Relaxed structures: MoIr2Zn

In MoIr2Zn, a fraction x of the Mo atoms was replaced by Cr. Every composition used one cell of 12 atoms with 3 of these sites, and the atoms and the lattice relaxed.

MoIr2Zn (Cmmm), relaxed in r2SCAN (our DFT code):
{"group": "Cmmm", "cell": {"a": 3.983, "b": 3.987, "c": 7.154}, "sites": [["Ir", "4l", 0, 0.5, 0.2545], ["Mo", "2a", 0, 0, 0], ["Zn", "2d", 0, 0, 0.5]]}

MoIr2Zn (Cmmm), relaxed in PBEsol (our DFT code):
{"group": "Cmmm", "cell": {"a": 3.958, "b": 3.962, "c": 7.159}, "sites": [["Ir", "4l", 0, 0.5, 0.2535], ["Mo", "2a", 0, 0, 0], ["Zn", "2d", 0, 0, 0.5]]}

MoIr2Zn (Cmmm), relaxed in mBEEF (VASP):
{"group": "Cmmm", "cell": {"a": 3.938, "b": 3.939, "c": 7.146}, "sites": [["Ir", "4l", 0, 0.5, 0.2525], ["Mo", "2a", 0, 0, 0], ["Zn", "2d", 0, 0, 0.5]]}

MoIr2Zn (Cmmm), relaxed in HSE06 (our DFT code):
{"group": "Cmmm", "cell": {"a": 3.968, "b": 3.972, "c": 7.16}, "sites": [["Ir", "4l", 0, 0.5, 0.2523], ["Mo", "2a", 0, 0, 0], ["Zn", "2d", 0, 0, 0.5]]}

CrMo2Ir6Zn3 (Cmmm), relaxed in PBEsol (our DFT code):
{"group": "Cmmm", "cell": {"a": 3.922, "b": 11.764, "c": 7.159}, "sites": [["Cr", "2a", 0, 0, 0], ["Ir", "4l", 0, 0.5, 0.2486], ["Ir", "8n", 0, 0.1647, 0.2483], ["Mo", "4i", 0, 0.3392, 0], ["Zn", "2d", 0, 0, 0.5], ["Zn", "4j", 0, 0.3316, 0.5]]}

CrMo2Ir6Zn3 (Cmmm), relaxed in mBEEF (VASP):
{"group": "Cmmm", "cell": {"a": 3.9, "b": 11.699, "c": 7.155}, "sites": [["Cr", "2a", 0, 0, 0], ["Ir", "4l", 0, 0.5, 0.2482], ["Ir", "8n", 0, 0.1646, 0.2461], ["Mo", "4i", 0, 0.3408, 0], ["Zn", "2d", 0, 0, 0.5], ["Zn", "4j", 0, 0.3309, 0.5]]}

CrMo2Ir6Zn3 (Cmmm), relaxed in HSE06 (our DFT code):
{"group": "Cmmm", "cell": {"a": 3.939, "b": 11.822, "c": 7.139}, "sites": [["Cr", "2a", 0, 0, 0], ["Ir", "4l", 0, 0.5, 0.2499], ["Ir", "8n", 0, 0.1649, 0.2451], ["Mo", "4i", 0, 0.343, 0], ["Zn", "2d", 0, 0, 0.5], ["Zn", "4j", 0, 0.331, 0.5]]}

Cr2MoIr6Zn3 (Cmmm), relaxed in PBEsol (our DFT code):
{"group": "Cmmm", "cell": {"a": 3.88, "b": 11.665, "c": 7.143}, "sites": [["Cr", "4i", 0, 0.1752, 0], ["Ir", "4k", 0, 0, 0.2448], ["Ir", "8n", 0, 0.3312, 0.2418], ["Mo", "2b", 0, 0.5, 0], ["Zn", "2c", 0, 0.5, 0.5], ["Zn", "4j", 0, 0.1655, 0.5]]}

Cr2MoIr6Zn3 (Cmmm), relaxed in HSE06 (our DFT code):
{"group": "Cmmm", "cell": {"a": 3.893, "b": 11.743, "c": 7.115}, "sites": [["Cr", "4i", 0, 0.1789, 0], ["Ir", "4k", 0, 0, 0.2414], ["Ir", "8n", 0, 0.3311, 0.2411], ["Mo", "2b", 0, 0.5, 0], ["Zn", "2c", 0, 0.5, 0.5], ["Zn", "4j", 0, 0.1649, 0.5]]}

CrIr2Zn (Cmmm), relaxed in r2SCAN (our DFT code):
{"group": "Cmmm", "cell": {"a": 3.868, "b": 3.87, "c": 7.098}, "sites": [["Cr", "2a", 0, 0, 0], ["Ir", "4l", 0, 0.5, 0.237], ["Zn", "2d", 0, 0, 0.5]]}

CrIr2Zn (Cmmm), relaxed in PBEsol (our DFT code):
{"group": "Cmmm", "cell": {"a": 3.844, "b": 3.847, "c": 7.104}, "sites": [["Cr", "2a", 0, 0, 0], ["Ir", "4l", 0, 0.5, 0.2368], ["Zn", "2d", 0, 0, 0.5]]}

CrIr2Zn (started in Cmmm), relaxed in HSE06 (our DFT code):
{"group": "P4/mmm", "cell": {"a": 2.726, "c": 7.102}, "sites": [["Cr", "1a", 0, 0, 0], ["Ir", "2h", 0.5, 0.5, 0.2351], ["Zn", "1b", 0, 0, 0.5]]}
